Relaxed structures: ZrB2

In ZrB2, one Zr atom in 8 was replaced by Ru, La or Au. All runs used one cell of 24 atoms, in which the atoms and the lattice relaxed.

ZrB2 (P6/mmm), relaxed in OFR2 (VASP):
{"group": "P6/mmm", "cell": {"a": 3.166, "c": 3.537}, "sites": [["B", "2d", "1/3", "2/3", 0.5], ["Zr", "1a", 0, 0, 0]]}

Ru substituting for Zr in ZrB2 (P6/mmm), 1 in 8, relaxed in r2SCAN (our DFT code):
{"group": "P6/mmm", "cell": {"a": 6.294, "c": 7.035}, "sites": [["B", "4h", "1/3", "2/3", 0.2475], ["B", "12o", 0.166, 0.332, 0.2482], ["Ru", "1a", 0, 0, 0], ["Zr", "1b", 0, 0, 0.5], ["Zr", "3f", 0, 0.5, 0], ["Zr", "3g", 0, 0.5, 0.5]]}

Ru substituting for Zr in ZrB2 (P6/mmm), 1 in 8, relaxed in PBEsol (our DFT code):
{"group": "P6/mmm", "cell": {"a": 6.273, "c": 6.939}, "sites": [["B", "4h", "1/3", "2/3", 0.2475], ["B", "12o", 0.1661, 0.3322, 0.2482], ["Ru", "1a", 0, 0, 0], ["Zr", "1b", 0, 0, 0.5], ["Zr", "3f", 0, 0.5, 0], ["Zr", "3g", 0, 0.5, 0.5]]}

Ru substituting for Zr in ZrB2 (P6/mmm), 1 in 8, relaxed in OFR2 (VASP):
{"group": "P6/mmm", "cell": {"a": 6.294, "c": 7.005}, "sites": [["B", "4h", "1/3", "2/3", 0.2476], ["B", "12o", 0.166, 0.332, 0.2482], ["Ru", "1a", 0, 0, 0], ["Zr", "1b", 0, 0, 0.5], ["Zr", "3f", 0, 0.5, 0], ["Zr", "3g", 0, 0.5, 0.5]]}

Ru substituting for Zr in ZrB2 (P6/mmm), 1 in 8, relaxed in r2SCAN+SOC (our DFT code):
{"group": "P6/mmm", "cell": {"a": 6.294, "c": 7.035}, "sites": [["B", "4h", "1/3", "2/3", 0.2475], ["B", "12o", 0.166, 0.332, 0.2481], ["Ru", "1a", 0, 0, 0], ["Zr", "1b", 0, 0, 0.5], ["Zr", "3f", 0, 0.5, 0], ["Zr", "3g", 0, 0.5, 0.5]]}

Ru substituting for Zr in ZrB2 (P6/mmm), 1 in 8, relaxed in HSE06 (our DFT code):
{"group": "P6/mmm", "cell": {"a": 6.28, "c": 6.973}, "sites": [["B", "4h", "1/3", "2/3", 0.2474], ["B", "12o", 0.166, 0.332, 0.2482], ["Ru", "1a", 0, 0, 0], ["Zr", "1b", 0, 0, 0.5], ["Zr", "3f", 0, 0.5, 0], ["Zr", "3g", 0, 0.5, 0.5]]}

La substituting for Zr in ZrB2 (P6/mmm), 1 in 8, relaxed in r2SCAN (our DFT code):
{"group": "P6/mmm", "cell": {"a": 6.392, "c": 7.327}, "sites": [["B", "4h", "1/3", "2/3", 0.2566], ["B", "12o", 0.1696, 0.3392, 0.2604], ["La", "1a", 0, 0, 0], ["Zr", "1b", 0, 0, 0.5], ["Zr", "3f", 0, 0.5, 0], ["Zr", "3g", 0, 0.5, 0.5]]}

La substituting for Zr in ZrB2 (P6/mmm), 1 in 8, relaxed in PBEsol (our DFT code):
{"group": "P6/mmm", "cell": {"a": 6.364, "c": 7.227}, "sites": [["B", "4h", "1/3", "2/3", 0.256], ["B", "12o", 0.1695, 0.3389, 0.2602], ["La", "1a", 0, 0, 0], ["Zr", "1b", 0, 0, 0.5], ["Zr", "3f", 0, 0.5, 0], ["Zr", "3g", 0, 0.5, 0.5]]}

La substituting for Zr in ZrB2 (P6/mmm), 1 in 8, relaxed in OFR2 (VASP):
{"group": "P6/mmm", "cell": {"a": 6.389, "c": 7.286}, "sites": [["B", "4h", "1/3", "2/3", 0.2563], ["B", "12o", 0.1695, 0.339, 0.26], ["La", "1a", 0, 0, 0], ["Zr", "1b", 0, 0, 0.5], ["Zr", "3f", 0, 0.5, 0], ["Zr", "3g", 0, 0.5, 0.5]]}

La substituting for Zr in ZrB2 (P6/mmm), 1 in 8, relaxed in r2SCAN+SOC (our DFT code):
{"group": "P6/mmm", "cell": {"a": 6.392, "c": 7.325}, "sites": [["B", "4h", "1/3", "2/3", 0.2566], ["B", "12o", 0.1696, 0.3392, 0.2603], ["La", "1a", 0, 0, 0], ["Zr", "1b", 0, 0, 0.5], ["Zr", "3f", 0, 0.5, 0], ["Zr", "3g", 0, 0.5, 0.5]]}

La substituting for Zr in ZrB2 (P6/mmm), 1 in 8, relaxed in HSE06 (our DFT code):
{"group": "P6/mmm", "cell": {"a": 6.379, "c": 7.257}, "sites": [["B", "4h", "1/3", "2/3", 0.2563], ["B", "12o", 0.1696, 0.3391, 0.26], ["La", "1a", 0, 0, 0], ["Zr", "1b", 0, 0, 0.5], ["Zr", "3f", 0, 0.5, 0], ["Zr", "3g", 0, 0.5, 0.5]]}

Au substituting for Zr in ZrB2 (P6/mmm), 1 in 8, relaxed in r2SCAN (our DFT code):
{"group": "P6/mmm", "cell": {"a": 6.309, "c": 7.191}, "sites": [["Au", "1a", 0, 0, 0], ["B", "4h", "1/3", "2/3", 0.2526], ["B", "12o", 0.1685, 0.337, 0.2555], ["Zr", "1b", 0, 0, 0.5], ["Zr", "3f", 0, 0.5, 0], ["Zr", "3g", 0, 0.5, 0.5]]}

Au substituting for Zr in ZrB2 (P6/mmm), 1 in 8, relaxed in PBEsol (our DFT code):
{"group": "P6/mmm", "cell": {"a": 6.284, "c": 7.092}, "sites": [["Au", "1a", 0, 0, 0], ["B", "4h", "1/3", "2/3", 0.2518], ["B", "12o", 0.1685, 0.3369, 0.2553], ["Zr", "1b", 0, 0, 0.5], ["Zr", "3f", 0, 0.5, 0], ["Zr", "3g", 0, 0.5, 0.5]]}

Au substituting for Zr in ZrB2 (P6/mmm), 1 in 8, relaxed in OFR2 (VASP):
{"group": "P6/mmm", "cell": {"a": 6.306, "c": 7.165}, "sites": [["Au", "1a", 0, 0, 0], ["B", "4h", "1/3", "2/3", 0.2524], ["B", "12o", 0.1684, 0.3368, 0.2555], ["Zr", "1b", 0, 0, 0.5], ["Zr", "3f", 0, 0.5, 0], ["Zr", "3g", 0, 0.5, 0.5]]}

Au substituting for Zr in ZrB2 (P6/mmm), 1 in 8, relaxed in r2SCAN+SOC (our DFT code):
{"group": "P6/mmm", "cell": {"a": 6.307, "c": 7.19}, "sites": [["Au", "1a", 0, 0, 0], ["B", "4h", "1/3", "2/3", 0.2525], ["B", "12o", 0.1684, 0.3369, 0.2553], ["Zr", "1b", 0, 0, 0.5], ["Zr", "3f", 0, 0.5, 0], ["Zr", "3g", 0, 0.5, 0.5]]}

Au substituting for Zr in ZrB2 (P6/mmm), 1 in 8, relaxed in HSE06 (our DFT code):
{"group": "P6/mmm", "cell": {"a": 6.298, "c": 7.13}, "sites": [["Au", "1a", 0, 0, 0], ["B", "4h", "1/3", "2/3", 0.2527], ["B", "12o", 0.1687, 0.3374, 0.2556], ["Zr", "1b", 0, 0, 0.5], ["Zr", "3f", 0, 0.5, 0], ["Zr", "3g", 0, 0.5, 0.5]]}
